Relaxed structures from a DFT study of interstitial Ni in Al2O3 (R-3c)

They can include metastable forms and reference structures, such as a clean host or a free molecule. Learned potentials proposed many of the starting structures, and made any amorphous part.

A periodic cell (Al76NiO114, charge -1, atomic moments summing to 0.7 μB), relaxed in r2SCAN:
191
Lattice="7.1392 9.6176 4.3319 11.8987 -1.3739 -4.3319 -4.7595 10.9915 -4.3319" pbc="T T T"
O 7.865 8.137 -7.58
O 5.486 9.73 -7.574
O 8.068 10.974 -7.584
Al 7.14 9.624 -6.738
Al 9.578 13.714 -6.628
Al 7.128 6.882 -6.254
Al 4.755 10.997 -6.26
Al 9.528 10.98 -6.251
O 8.776 4.244 -5.427
O 6.217 5.499 -5.416
O 10.904 5.579 -5.442
O 4.035 6.767 -5.421
O 8.757 6.779 -5.409
O 1.652 8.378 -5.441
O 6.402 8.367 -5.415
O 11.165 8.365 -5.417
O 3.839 9.625 -5.415
O 8.594 9.617 -5.412
O 1.653 10.886 -5.42
O 6.414 10.893 -5.421
O 11.183 10.873 -5.402
O 4.03 12.475 -5.416
O 11.014 13.74 -5.367
O 6.183 13.761 -5.376
O 8.805 15.004 -5.387
O 8.843 12.445 -5.342
Al 11.793 4.199 -4.728
Al 7.137 4.121 -4.572
Al -0.01 8.259 -4.61
Al 4.753 8.251 -4.571
Al 9.514 8.251 -4.573
Al 2.392 12.362 -4.573
Al 7.145 12.38 -4.582
Al 11.916 12.357 -4.56
Al 9.528 16.495 -4.568
Al 11.868 1.364 -4.076
Al 4.766 5.498 -4.101
Al 9.486 5.523 -4.089
Al -2.385 9.627 -4.097
Al 2.374 9.624 -4.098
Al 7.132 9.625 -4.091
Al 11.899 9.616 -4.095
Al 4.765 13.741 -4.093
Al 11.903 17.869 -4.082
Al 9.529 13.738 -4.049
O 0.71 7.083 -3.366
O 8.048 -0.004 -3.254
O 10.208 1.248 -3.253
O 7.871 2.864 -3.257
O 5.692 4.12 -3.265
O 10.423 4.136 -3.286
O 3.121 5.384 -3.303
O 5.483 6.985 -3.254
O -1.479 8.266 -3.266
O 3.293 8.25 -3.258
O 0.724 9.544 -3.261
O 5.482 9.509 -3.251
O 10.244 9.511 -3.252
O 3.113 11.101 -3.251
O 7.854 5.395 -3.248
O 12.565 5.452 -3.201
O 10.221 7.001 -3.243
O 8.047 8.254 -3.245
O 12.815 8.257 -3.24
O -1.648 11.089 -3.246
O 7.861 11.099 -3.248
O 12.633 11.101 -3.248
O 0.941 12.368 -3.248
O 5.682 12.361 -3.248
O 10.459 12.363 -3.229
O -1.595 13.57 -3.205
O 3.126 13.623 -3.245
O 7.868 13.631 -3.242
O 12.646 13.628 -3.243
O 5.482 15.231 -3.248
O 10.256 15.23 -3.236
O 15.008 15.232 -3.249
O 8.064 16.492 -3.247
O 12.828 16.491 -3.24
O 10.25 17.757 -3.243
O 12.488 2.661 -2.974
Al 4.78 2.744 -2.405
Al 9.523 2.757 -2.411
Al -2.392 6.892 -2.419
Al 2.346 6.881 -2.428
Al 7.125 6.878 -2.401
Al 11.87 6.9 -2.385
Al 0.003 11.008 -2.409
Al 4.76 10.991 -2.408
Al 9.517 10.989 -2.413
Al 14.277 10.987 -2.407
Al 2.399 15.106 -2.411
Al 7.13 15.12 -2.407
Al 11.907 15.114 -2.406
Al 9.515 19.24 -2.41
Al 2.394 4.124 -2.063
Al -0.001 8.275 -1.964
Al 4.762 0.006 -1.93
Al 7.134 4.129 -1.921
Al 11.903 4.123 -1.95
Al 4.745 8.238 -1.923
Al 9.503 8.249 -1.927
Al 14.279 8.248 -1.921
Al 2.385 12.364 -1.927
Al 7.133 12.365 -1.933
Al 11.903 12.359 -1.924
Al 16.633 12.362 -1.938
Al 0.061 16.507 -1.877
Al 4.758 16.492 -1.932
Al 9.522 16.5 -1.928
O 1.279 5.645 -1.628
O 4.039 1.477 -1.083
O 1.443 2.689 -1.122
O 6.251 2.729 -1.091
O -0.786 3.98 -1.094
O 4.122 3.984 -1.117
O 8.782 4.02 -1.09
O 6.407 5.618 -1.08
O 11.16 5.61 -1.068
O 3.819 6.873 -1.091
O 8.594 6.874 -1.082
O 13.359 6.884 -1.065
O 1.632 8.137 -1.083
O 6.407 8.142 -1.091
O 11.159 8.139 -1.083
O 15.93 8.141 -1.079
O 4.025 9.729 -1.082
O 8.787 9.728 -1.085
O 13.544 9.73 -1.084
O 1.463 10.993 -1.082
O 6.215 10.991 -1.085
O 10.982 10.983 -1.086
O 15.72 10.988 -1.09
O 8.802 12.236 -1.12
O 4.031 12.254 -1.085
O 13.549 12.253 -1.085
O 1.664 13.849 -1.077
O 11.177 13.849 -1.102
O 6.402 13.856 -1.102
O 3.845 15.113 -1.081
O 8.597 15.122 -1.102
O 1.683 16.379 -1.065
O 6.4 16.381 -1.106
O 4.03 17.977 -1.087
O 6.216 19.244 -1.099
O 15.963 5.632 -1.035
Al 9.515 13.731 -0.302
Al 2.389 1.372 -0.234
Al 4.739 5.508 -0.22
Al 9.518 5.495 -0.241
Al 2.37 9.61 -0.243
Al 7.135 9.618 -0.24
Al 11.898 9.618 -0.24
Al 16.647 9.619 -0.242
Al 4.771 13.739 -0.248
Al 2.391 17.875 -0.233
Ni 1.845 4.687 -0.012
Al 4.783 2.753 0.237
Al 7.152 6.875 0.239
Al 11.897 6.865 0.243
Al 4.752 10.988 0.237
Al 9.517 10.988 0.231
Al 14.279 10.994 0.239
Al 2.391 15.116 0.241
Al 7.158 15.125 0.25
Al 2.372 6.872 0.353
O 8.051 13.638 0.949
O 5.529 4.224 1.089
O 8.071 5.496 1.084
O 5.557 6.797 1.103
O 10.247 6.767 1.081
O 3.113 8.377 1.103
O 7.879 8.362 1.077
O 12.621 8.36 1.079
O 5.681 9.623 1.083
O 10.441 9.623 1.078
O 3.105 10.884 1.081
O 7.864 10.868 1.072
O 12.632 10.88 1.078
O 5.476 12.473 1.07
O 10.271 12.468 1.054
O 3.303 13.741 1.082
O 5.498 15.012 1.084
O 3.487 5.609 1.243
Al 4.775 8.247 1.936
Al 9.521 8.25 1.921
Al 7.128 12.357 1.912
Al 7.146 9.622 2.407
O 8.796 9.502 3.248
O 6.394 11.092 3.248
O 6.231 8.258 3.261

A periodic cell (Al76NiO114, charge +1, atomic moments summing to 1 μB), relaxed in r2SCAN:
191
Lattice="7.1392 9.6176 4.3319 11.8987 -1.3739 -4.3319 -4.7595 10.9915 -4.3319" pbc="T T T"
O 7.871 8.13 -7.578
O 5.489 9.729 -7.588
O 8.071 10.982 -7.58
Al 7.141 9.614 -6.738
Al 7.139 6.874 -6.259
Al 4.758 10.98 -6.255
Al 9.523 10.994 -6.257
O 8.754 4.236 -5.442
O 6.209 5.505 -5.417
O 10.967 5.492 -5.404
O 4.031 6.759 -5.413
O 8.791 6.759 -5.408
O 1.653 8.357 -5.414
O 6.408 8.358 -5.418
O 11.165 8.355 -5.417
O 3.838 9.618 -5.418
O 8.594 9.623 -5.417
O 1.656 10.883 -5.423
O 6.41 10.887 -5.416
O 11.169 10.879 -5.419
O 4.048 12.473 -5.377
O 8.788 12.48 -5.419
O 10.977 13.738 -5.416
O 6.235 13.764 -5.359
O 8.801 15.006 -5.408
Al 7.09 4.138 -4.577
Al 11.943 4.162 -4.554
Al 0.003 8.246 -4.572
Al 4.759 8.244 -4.574
Al 9.517 8.26 -4.574
Al 2.374 12.36 -4.564
Al 7.153 12.361 -4.558
Al 11.894 12.364 -4.576
Al 9.526 16.491 -4.568
Ni 9.52 2.752 -4.331
Al 11.949 1.359 -4.088
Al 4.746 5.504 -4.089
Al 9.525 5.551 -4.065
Al -2.378 9.617 -4.09
Al 2.378 9.615 -4.092
Al 7.139 9.614 -4.092
Al 11.893 9.613 -4.097
Al 9.525 13.741 -4.088
Al 11.901 17.845 -4.09
Al 4.762 13.74 -3.983
O 8.072 0.004 -3.26
O 5.49 6.979 -3.25
O 3.303 8.243 -3.252
O 8.06 8.241 -3.251
O 12.818 8.243 -3.253
O 0.728 9.504 -3.25
O 5.489 9.503 -3.256
O 10.245 9.512 -3.252
O -1.651 11.102 -3.251
O 3.106 11.099 -3.253
O 7.871 11.1 -3.252
O 12.618 11.099 -3.257
O 0.919 12.365 -3.254
O -1.654 13.63 -3.253
O 10.283 1.26 -3.224
O 7.837 2.822 -3.225
O 12.621 2.87 -3.246
O 5.678 4.124 -3.249
O 3.104 5.386 -3.247
O 7.868 5.37 -3.248
O 12.658 5.402 -3.24
O 0.725 6.978 -3.242
O 10.255 7.01 -3.242
O -1.458 8.243 -3.246
O 5.688 12.357 -3.23
O 10.442 12.367 -3.249
O 3.1 13.628 -3.232
O 7.878 13.628 -3.245
O 12.63 13.625 -3.245
O 5.494 15.235 -3.226
O 10.25 15.226 -3.246
O 15.008 15.218 -3.248
O 8.069 16.489 -3.244
O 12.825 16.482 -3.247
O 10.253 17.75 -3.248
O 10.477 4.246 -3.133
Al 4.755 2.745 -2.406
Al 14.283 2.749 -2.404
Al -2.377 6.881 -2.41
Al 2.38 6.875 -2.408
Al 7.138 6.872 -2.405
Al 11.903 6.881 -2.397
Al -0.003 10.989 -2.411
Al 4.757 10.975 -2.412
Al 9.522 10.993 -2.408
Al 14.252 10.959 -2.436
Al 2.37 15.124 -2.408
Al 7.155 15.118 -2.404
Al 11.896 15.111 -2.408
Al 9.521 19.233 -2.407
Al 9.542 2.781 -2.16
Al 4.76 -0.006 -1.925
Al 2.386 4.125 -1.927
Al 7.122 4.132 -1.914
Al 11.926 4.154 -1.897
Al 0 8.246 -1.926
Al 4.762 8.238 -1.929
Al 14.275 8.233 -1.936
Al 9.516 8.25 -1.923
Al 2.365 12.36 -1.928
Al 7.15 12.355 -1.924
Al 11.895 12.364 -1.929
Al -0.002 16.486 -1.925
Al 4.764 16.503 -1.92
Al 9.523 16.489 -1.922
O 15.702 10.868 -1.2
O 4.037 1.484 -1.085
O 1.463 2.746 -1.083
O 6.221 2.746 -1.082
O -0.698 4.047 -1.108
O 4.035 4.01 -1.085
O 1.666 5.612 -1.081
O 6.409 5.61 -1.082
O 11.181 5.624 -1.051
O 15.933 5.601 -1.081
O 3.842 6.869 -1.084
O 8.598 6.868 -1.087
O 13.36 6.871 -1.08
O 1.649 8.13 -1.086
O 6.412 8.131 -1.085
O 11.164 8.132 -1.08
O 15.924 8.104 -1.091
O 4.03 9.721 -1.091
O 8.79 9.731 -1.084
O 13.521 9.712 -1.092
O 1.451 10.989 -1.089
O 6.22 10.982 -1.088
O 10.975 10.993 -1.083
O 4.027 12.244 -1.106
O 13.557 12.243 -1.087
O 8.792 12.253 -1.08
O 11.174 13.849 -1.08
O 1.643 13.851 -1.088
O 6.42 13.85 -1.101
O 3.832 15.122 -1.103
O 8.601 15.114 -1.079
O 1.649 16.379 -1.081
O 6.414 16.38 -1.079
O 4.031 17.976 -1.077
O 6.217 19.235 -1.08
O 8.77 4.016 -1.031
Al 2.375 9.614 -0.251
Al 16.653 9.564 -0.268
Al 4.759 13.739 -0.349
Al 2.394 1.366 -0.243
Al 4.76 5.497 -0.239
Al 9.521 5.516 -0.22
Al 7.141 9.614 -0.243
Al 11.878 9.609 -0.242
Al 9.523 13.737 -0.242
Al 2.381 17.865 -0.241
Al 4.757 2.75 0.242
Al 2.402 6.878 0.242
Al 7.138 6.873 0.242
Al 4.759 10.971 0.219
Al 9.52 10.991 0.238
Al 14.236 10.951 0.221
Al 2.367 15.118 0.226
Al 7.146 15.118 0.232
Al 11.905 6.874 0.25
O 3.099 10.863 1.05
O 5.51 12.471 1.03
O 3.285 13.715 1.027
O 5.472 15.005 1.044
O 5.489 4.234 1.079
O 3.305 5.494 1.083
O 8.06 5.505 1.088
O 5.49 6.756 1.084
O 10.249 6.766 1.091
O 3.116 8.356 1.08
O 7.868 8.356 1.084
O 12.63 8.356 1.085
O 5.682 9.618 1.085
O 10.438 9.618 1.084
O 7.871 10.877 1.081
O 12.614 10.875 1.081
O 10.245 12.477 1.085
O 8.059 13.741 1.082
Al 4.763 8.237 1.922
Al 9.517 8.249 1.928
Al 7.158 12.355 1.912
Al 4.737 13.703 2.161
Al 7.141 9.615 2.404
O 8.789 9.508 3.25
O 6.411 11.117 3.247
O 6.219 8.246 3.251

A periodic cell (Al76NiO114, charge +3, atomic moments summing to 1 μB), relaxed in r2SCAN:
191
Lattice="7.1392 9.6176 4.3319 11.8987 -1.3739 -4.3319 -4.7595 10.9915 -4.3319" pbc="T T T"
O 7.873 8.123 -7.576
O 5.492 9.766 -7.578
O 8.061 10.989 -7.582
Al 7.15 9.614 -6.733
Al 7.128 6.873 -6.262
Al 9.523 10.996 -6.256
Al 4.72 10.929 -6.197
O 8.775 4.087 -5.367
O 6.217 5.498 -5.414
O 10.943 5.483 -5.416
O 8.786 6.721 -5.418
O 4.034 6.752 -5.412
O 1.65 8.352 -5.417
O 6.405 8.364 -5.42
O 11.161 8.35 -5.417
O 3.823 9.589 -5.405
O 8.586 9.622 -5.42
O 1.657 10.878 -5.425
O 6.394 10.912 -5.445
O 11.165 10.878 -5.418
O 4.042 12.442 -5.357
O 8.785 12.484 -5.427
O 10.979 13.74 -5.414
O 6.228 13.766 -5.365
O 8.81 15.004 -5.412
Al 7.039 4.136 -4.554
Al 11.971 4.18 -4.598
Al 4.759 8.228 -4.56
Al 0.004 8.254 -4.583
Al 9.517 8.267 -4.578
Al 7.157 12.359 -4.556
Al 11.89 12.364 -4.579
Al 9.529 16.491 -4.565
Al 2.356 12.35 -4.549
Ni 9.519 2.748 -4.332
Al 11.999 1.36 -4.11
Al 4.736 5.506 -4.086
Al 9.496 5.587 -4.079
Al -2.38 9.633 -4.104
Al 2.375 9.608 -4.082
Al 7.137 9.608 -4.087
Al 11.888 9.613 -4.099
Al 9.528 13.74 -4.085
Al 11.901 17.838 -4.086
Al 4.759 13.742 -3.92
O 10.262 1.409 -3.297
O 12.606 2.882 -3.26
O 10.333 4.089 -3.263
O 7.861 5.354 -3.252
O 12.598 5.374 -3.254
O 8.063 8.228 -3.264
O -1.444 8.272 -3.259
O 5.487 9.501 -3.258
O 10.243 9.502 -3.254
O -1.655 11.109 -3.252
O 7.867 11.096 -3.259
O 12.607 11.101 -3.252
O -1.662 13.633 -3.258
O 7.875 13.624 -3.252
O 8.067 16.49 -3.258
O 8.094 0.012 -3.248
O 7.897 2.793 -3.215
O 5.686 4.109 -3.24
O 3.102 5.382 -3.249
O 0.723 6.983 -3.239
O 5.488 6.973 -3.247
O 10.254 6.991 -3.246
O 3.302 8.239 -3.242
O 12.825 8.252 -3.243
O 0.73 9.509 -3.247
O 3.099 11.096 -3.248
O 0.915 12.367 -3.249
O 5.689 12.354 -3.225
O 10.439 12.364 -3.249
O 3.093 13.625 -3.221
O 12.633 13.62 -3.236
O 5.495 15.239 -3.222
O 10.252 15.226 -3.245
O 15.024 15.192 -3.219
O 12.831 16.483 -3.244
O 10.257 17.754 -3.246
Al -2.34 6.932 -2.467
Al 4.742 2.741 -2.392
Al 14.294 2.749 -2.402
Al 2.383 6.875 -2.409
Al 7.131 6.879 -2.399
Al 11.901 6.881 -2.399
Al -0.008 10.992 -2.41
Al 4.753 10.968 -2.411
Al 9.52 10.986 -2.414
Al 14.223 10.99 -2.446
Al 2.363 15.13 -2.408
Al 7.163 15.12 -2.413
Al 11.895 15.108 -2.408
Al 9.507 19.22 -2.401
Al 9.495 2.758 -2.066
Al 4.756 -0.005 -1.923
Al 2.397 4.129 -1.94
Al 11.954 4.123 -1.885
Al 7.1 4.157 -1.876
Al 4.757 8.239 -1.918
Al 9.514 8.247 -1.923
Al 14.276 8.232 -1.932
Al 0.012 8.259 -1.931
Al 7.156 12.348 -1.924
Al 2.355 12.358 -1.919
Al 11.884 12.364 -1.93
Al -0.001 16.492 -1.918
Al 4.766 16.51 -1.921
Al 9.526 16.486 -1.922
O 4.037 1.488 -1.083
O 6.231 2.743 -1.086
O 1.453 2.761 -1.092
O 4.037 4.011 -1.083
O -0.757 4.076 -1.117
O 1.67 5.61 -1.092
O 6.398 5.623 -1.075
O 11.151 5.584 -1.106
O 15.934 5.611 -1.077
O 3.835 6.873 -1.077
O 8.593 6.864 -1.094
O 13.352 6.86 -1.088
O 1.641 8.126 -1.07
O 6.41 8.133 -1.084
O 11.171 8.122 -1.087
O 15.923 8.122 -1.086
O 4.025 9.725 -1.077
O 8.792 9.726 -1.091
O 13.579 9.739 -1.077
O 1.451 10.989 -1.074
O 6.218 10.98 -1.088
O 10.983 10.984 -1.086
O 15.844 11.024 -1.069
O 4.024 12.239 -1.11
O 8.795 12.249 -1.082
O 13.571 12.231 -1.072
O 11.181 13.845 -1.073
O 1.644 13.854 -1.08
O 6.425 13.854 -1.111
O 3.83 15.124 -1.107
O 8.604 15.112 -1.083
O 1.652 16.382 -1.072
O 6.419 16.383 -1.084
O 4.032 17.978 -1.074
O 6.217 19.24 -1.09
O 8.75 4.016 -1.013
Al 4.76 13.737 -0.412
Al 16.681 9.526 -0.252
Al 2.403 1.364 -0.246
Al 4.75 5.503 -0.23
Al 9.515 5.521 -0.218
Al 2.372 9.616 -0.243
Al 7.145 9.611 -0.249
Al 11.879 9.604 -0.245
Al 9.524 13.732 -0.249
Al 2.382 17.871 -0.245
Al 4.754 2.755 0.249
Al 2.399 6.883 0.245
Al 7.133 6.876 0.249
Al 11.906 6.871 0.244
Al 4.763 10.966 0.218
Al 9.528 10.985 0.23
Al 2.362 15.119 0.224
Al 7.162 15.128 0.216
Al 14.205 10.933 0.266
O 5.528 12.471 1.013
O 3.291 13.712 1.033
O 5.476 15.036 1.025
O 5.483 4.238 1.082
O 3.295 5.503 1.086
O 8.06 5.507 1.088
O 5.486 6.761 1.091
O 10.253 6.762 1.077
O 3.108 8.364 1.087
O 7.869 8.354 1.084
O 12.637 8.361 1.07
O 5.685 9.623 1.094
O 10.443 9.614 1.077
O 3.127 10.903 1.106
O 7.88 10.865 1.075
O 12.608 10.878 1.092
O 10.241 12.476 1.084
O 8.048 13.744 1.086
Al 4.764 8.24 1.923
Al 9.521 8.249 1.918
Al 7.178 12.33 1.876
Al 4.784 13.729 2.066
Al 7.147 9.608 2.399
O 8.79 9.514 3.247
O 6.216 8.259 3.264
O 6.418 11.133 3.252

A periodic cell (Al32NiO48, charge +4), relaxed in HSE06:
81
Lattice="-4.7595 -8.2436 0 -9.5189 0 0 -4.7595 -2.7479 -8.6638" pbc="T T T"
Al -14.289 -8.246 -8.424
Al -11.904 -4.089 -8.423
Al -7.178 -4.101 -8.424
Al -9.537 -8.225 -8.246
O -13.362 -9.6 -7.574
O -13.522 -6.739 -7.643
O -6.259 -5.521 -7.643
O -13.593 -4.174 -7.642
O -8.815 -4.226 -7.573
O -11.196 -2.607 -7.573
O -8.577 -9.574 -7.542
O -11.185 -8.384 -7.541
O -15.912 -8.302 -7.527
O -8.851 -6.719 -7.541
O -11.042 -5.465 -7.528
O -6.417 -2.665 -7.529
Al -11.893 -6.914 -6.78
Al -7.223 -6.843 -6.78
Al -9.537 -2.73 -6.757
Al -4.738 -2.678 -6.78
Al -14.298 -5.478 -6.621
Al -16.659 -9.599 -6.244
Al -11.927 -9.616 -6.244
Al -9.547 -5.463 -6.245
O -15.031 -9.733 -5.401
O -10.267 -9.75 -5.407
O -12.641 -8.079 -5.394
O -7.857 -8.099 -5.406
O -15.061 -6.773 -5.362
O -10.491 -6.834 -5.406
O -7.858 -5.615 -5.394
O -12.791 -5.495 -5.359
O -5.518 -4.17 -5.36
O -10.248 -3.989 -5.402
O -12.873 -2.743 -5.394
O -8.094 -2.717 -5.401
Al -14.269 -8.327 -4.574
Al -9.538 -8.227 -4.567
Al -7.259 -4.08 -4.573
Al -11.844 -4.03 -4.573
Ni -4.778 -5.478 -4.322
Al -11.815 -6.877 -4.072
Al -7.231 -6.929 -4.071
Al -9.537 -2.73 -4.078
Al -4.807 -2.63 -4.072
O -6.201 -8.214 -3.252
O -13.557 -6.788 -3.285
O -6.285 -5.463 -3.287
O -11.217 -5.343 -3.251
O -4.014 -4.183 -3.284
O -6.434 -2.878 -3.251
O -10.982 -8.241 -3.243
O -8.828 -6.967 -3.244
O -8.584 -4.124 -3.239
O -11.219 -2.858 -3.239
O -8.809 -1.207 -3.238
O -4.045 -1.226 -3.244
Al -9.528 -5.494 -2.4
Al -2.417 -1.357 -2.401
Al -7.149 -1.342 -2.401
Al -4.777 -5.48 -2.026
Al -14.338 -8.28 -1.864
Al -9.537 -8.227 -1.889
Al -11.852 -4.115 -1.865
Al -7.182 -4.043 -1.865
O -7.879 -8.351 -1.072
O -12.658 -8.292 -1.116
O -10.261 -6.731 -1.072
O -8.033 -5.492 -1.117
O -10.224 -4.238 -1.104
O -3.164 -2.656 -1.118
O -7.891 -2.574 -1.104
O -10.499 -1.384 -1.104
O -5.713 -1.357 -1.072
O -5.482 -6.783 -1.004
O -12.816 -5.437 -1.002
O -5.553 -4.219 -1.002
Al -9.538 -2.732 -0.398
Al -11.897 -6.856 -0.221
Al -7.17 -6.869 -0.222
Al -4.786 -2.711 -0.222

A periodic cell (Al32NiO48, charge +3, net moment 1 μB), relaxed in HSE06:
81
Lattice="-4.7595 -8.2436 0 -9.5189 0 0 -4.7595 -2.7479 -8.6638" pbc="T T T"
Al -9.509 -8.277 -8.433
Al -11.904 -4.13 -8.43
Al -7.114 -4.122 -8.436
Al -14.268 -8.247 -8.254
O -8.739 -6.77 -7.664
O -8.8 -4.208 -7.655
O -8.579 -9.63 -7.574
O -10.975 -5.54 -7.646
O -6.222 -5.495 -7.563
O -13.536 -4.252 -7.577
O -6.409 -2.641 -7.578
O -13.317 -9.611 -7.544
O -15.923 -8.397 -7.541
O -11.137 -8.344 -7.545
O -13.553 -6.749 -7.542
O -11.149 -2.685 -7.54
Al -11.915 -6.872 -6.754
Al -7.112 -6.903 -6.767
Al -4.748 -2.763 -6.757
Al -9.476 -2.724 -6.773
Al -9.485 -5.515 -6.607
Al -16.657 -9.641 -6.243
Al -11.874 -9.629 -6.246
Al -14.263 -5.497 -6.249
O -14.994 -9.781 -5.41
O -10.242 -9.761 -5.408
O -12.59 -8.131 -5.402
O -7.857 -8.119 -5.403
O -15.199 -6.876 -5.416
O -10.319 -6.828 -5.395
O -12.593 -5.636 -5.392
O -7.9 -5.561 -5.448
O -10.237 -4.183 -5.361
O -5.453 -4.017 -5.414
O -8.08 -2.776 -5.405
O -12.821 -2.749 -5.4
Al -14.267 -8.258 -4.576
Al -9.496 -8.335 -4.587
Al -11.976 -4.115 -4.557
Al -7.063 -4.088 -4.601
Ni -9.511 -5.507 -4.329
Al -11.959 -6.926 -4.056
Al -7.046 -6.899 -4.102
Al -4.756 -2.756 -4.082
Al -9.527 -2.679 -4.071
O -6.202 -8.265 -3.258
O -10.942 -8.238 -3.253
O -8.785 -6.831 -3.297
O -6.429 -5.379 -3.266
O -8.703 -4.186 -3.263
O -11.165 -2.896 -3.255
O -6.433 -2.883 -3.256
O -8.78 -1.253 -3.25
O -13.57 -6.997 -3.244
O -11.123 -5.453 -3.21
O -3.823 -4.138 -3.242
O -4.028 -1.233 -3.248
Al -4.759 -5.518 -2.409
Al -7.148 -1.385 -2.412
Al -2.365 -1.374 -2.415
Al -9.538 -5.499 -2.051
Al -14.274 -8.252 -1.901
Al -9.546 -8.29 -1.885
Al -11.91 -4.111 -1.891
Al -7.107 -4.143 -1.904
O -12.613 -8.374 -1.08
O -7.873 -8.33 -1.118
O -5.486 -6.763 -1.081
O -12.801 -5.519 -1.095
O -5.47 -4.266 -1.116
O -7.886 -2.67 -1.113
O -3.099 -2.617 -1.117
O -10.443 -1.384 -1.085
O -5.706 -1.404 -1.114
O -10.222 -6.807 -1.004
O -8.047 -5.475 -1.012
O -10.284 -4.245 -0.994
Al -4.755 -2.768 -0.403
Al -11.908 -6.893 -0.222
Al -7.118 -6.884 -0.228
Al -9.514 -2.738 -0.225

A periodic cell (Al32NiO48, charge +2, net moment 2 μB), relaxed in HSE06:
81
Lattice="-4.7595 -8.2436 0 -9.5189 0 0 -4.7595 -2.7479 -8.6638" pbc="T T T"
Al -9.511 -8.27 -8.435
Al -11.904 -4.125 -8.436
Al -7.118 -4.126 -8.435
Al -14.27 -8.255 -8.269
O -8.751 -6.766 -7.65
O -10.983 -5.536 -7.65
O -8.588 -9.624 -7.574
O -11.148 -8.361 -7.565
O -6.22 -5.498 -7.565
O -13.538 -4.248 -7.575
O -8.8 -4.217 -7.65
O -11.165 -2.661 -7.565
O -6.408 -2.648 -7.575
O -13.332 -9.628 -7.542
O -15.928 -8.38 -7.542
O -13.551 -6.755 -7.543
Al -4.752 -2.76 -6.751
Al -11.903 -6.886 -6.749
Al -7.121 -6.889 -6.749
Al -9.51 -2.747 -6.749
Al -9.512 -5.506 -6.581
Al -16.658 -9.628 -6.246
Al -11.887 -9.636 -6.246
Al -14.266 -5.5 -6.247
O -14.999 -9.754 -5.406
O -10.249 -9.761 -5.411
O -12.61 -8.138 -5.406
O -7.866 -8.119 -5.4
O -15.203 -6.874 -5.406
O -10.376 -6.874 -5.441
O -12.596 -5.628 -5.401
O -7.893 -5.575 -5.441
O -10.263 -4.075 -5.442
O -5.459 -4.022 -5.41
O -8.073 -2.775 -5.401
O -12.825 -2.741 -5.411
Al -14.271 -8.255 -4.571
Al -9.509 -8.323 -4.585
Al -11.951 -4.102 -4.584
Al -7.075 -4.096 -4.584
Ni -9.511 -5.507 -4.329
Al -11.947 -6.917 -4.075
Al -7.071 -6.912 -4.074
Al -4.751 -2.76 -4.087
Al -9.513 -2.692 -4.074
O -10.949 -8.239 -3.257
O -6.426 -5.386 -3.257
O -3.818 -4.14 -3.252
O -11.157 -2.895 -3.258
O -6.412 -2.876 -3.252
O -4.023 -1.26 -3.252
O -6.198 -8.273 -3.247
O -13.562 -6.993 -3.247
O -8.759 -6.939 -3.217
O -11.128 -5.44 -3.217
O -8.644 -4.14 -3.218
O -8.773 -1.253 -3.247
Al -4.756 -5.514 -2.411
Al -7.135 -1.379 -2.412
Al -2.364 -1.386 -2.411
Al -9.512 -5.509 -2.078
Al -14.271 -8.254 -1.908
Al -9.512 -8.268 -1.909
Al -11.901 -4.125 -1.909
Al -7.12 -4.128 -1.909
O -12.614 -8.367 -1.083
O -7.857 -8.354 -1.093
O -5.485 -6.767 -1.083
O -12.803 -5.516 -1.093
O -5.471 -4.26 -1.116
O -7.875 -2.653 -1.093
O -3.094 -2.635 -1.116
O -10.435 -1.39 -1.084
O -5.69 -1.386 -1.116
O -10.223 -6.797 -1.008
O -8.04 -5.479 -1.008
O -10.271 -4.249 -1.008
Al -4.752 -2.759 -0.389
Al -11.905 -6.888 -0.223
Al -7.119 -6.889 -0.223
Al -9.511 -2.744 -0.223

A periodic cell (Al32NiO48, charge +1, net moment 1 μB), relaxed in HSE06:
81
Lattice="-4.7595 -8.2436 0 -9.5189 0 0 -4.7595 -2.7479 -8.6638" pbc="T T T"
Al -9.522 -8.261 -8.438
Al -11.909 -4.111 -8.43
Al -7.13 -4.122 -8.43
Al -14.279 -8.254 -8.307
O -13.352 -9.634 -7.555
O -8.599 -9.617 -7.578
O -15.935 -8.367 -7.555
O -11.177 -8.377 -7.6
O -13.558 -6.752 -7.559
O -8.765 -6.762 -7.638
O -10.989 -5.521 -7.641
O -6.217 -5.493 -7.576
O -13.549 -4.235 -7.572
O -8.805 -4.229 -7.628
O -11.172 -2.64 -7.574
O -6.415 -2.647 -7.576
Al -11.911 -6.897 -6.758
Al -7.128 -6.874 -6.744
Al -9.521 -2.752 -6.733
Al -4.762 -2.752 -6.743
Al -9.537 -5.53 -6.512
Al -11.903 -9.632 -6.25
Al -16.664 -9.621 -6.248
Al -14.274 -5.493 -6.245
O -10.468 -6.979 -5.527
O -10.255 -9.757 -5.419
O -15.012 -9.739 -5.404
O -12.649 -8.149 -5.418
O -7.873 -8.118 -5.415
O -15.205 -6.871 -5.411
O -12.613 -5.619 -5.412
O -7.846 -5.579 -5.447
O -10.281 -4.017 -5.449
O -5.474 -4.014 -5.408
O -8.072 -2.764 -5.4
O -12.828 -2.74 -5.41
Al -9.526 -8.289 -4.599
Al -14.285 -8.248 -4.574
Al -11.937 -4.109 -4.577
Al -7.101 -4.094 -4.558
Ni -9.518 -5.491 -4.329
Al -11.936 -6.901 -4.104
Al -7.102 -6.885 -4.085
Al -9.511 -2.705 -4.065
Al -4.752 -2.746 -4.089
O -6.209 -8.254 -3.253
O -10.964 -8.232 -3.263
O -13.565 -6.98 -3.257
O -6.423 -5.377 -3.251
O -3.833 -4.123 -3.252
O -4.027 -1.256 -3.259
O -8.759 -6.977 -3.215
O -11.193 -5.416 -3.216
O -11.164 -2.877 -3.249
O -6.387 -2.844 -3.246
O -8.784 -1.237 -3.245
O -8.569 -4.014 -3.136
Al -4.762 -5.502 -2.417
Al -7.135 -1.363 -2.413
Al -2.374 -1.374 -2.416
Al -9.499 -5.468 -2.147
Al -14.274 -8.243 -1.92
Al -9.514 -8.244 -1.93
Al -11.909 -4.12 -1.92
Al -7.127 -4.098 -1.907
O -7.864 -8.355 -1.089
O -12.62 -8.348 -1.087
O -5.489 -6.761 -1.091
O -12.819 -5.502 -1.087
O -5.48 -4.242 -1.104
O -7.859 -2.618 -1.063
O -3.101 -2.627 -1.107
O -10.44 -1.377 -1.087
O -5.686 -1.362 -1.108
O -10.232 -6.767 -1.035
O -8.047 -5.474 -1.022
O -10.272 -4.233 -1.025
Al -4.758 -2.741 -0.354
Al -11.907 -6.874 -0.232
Al -7.129 -6.884 -0.232
Al -9.514 -2.732 -0.227
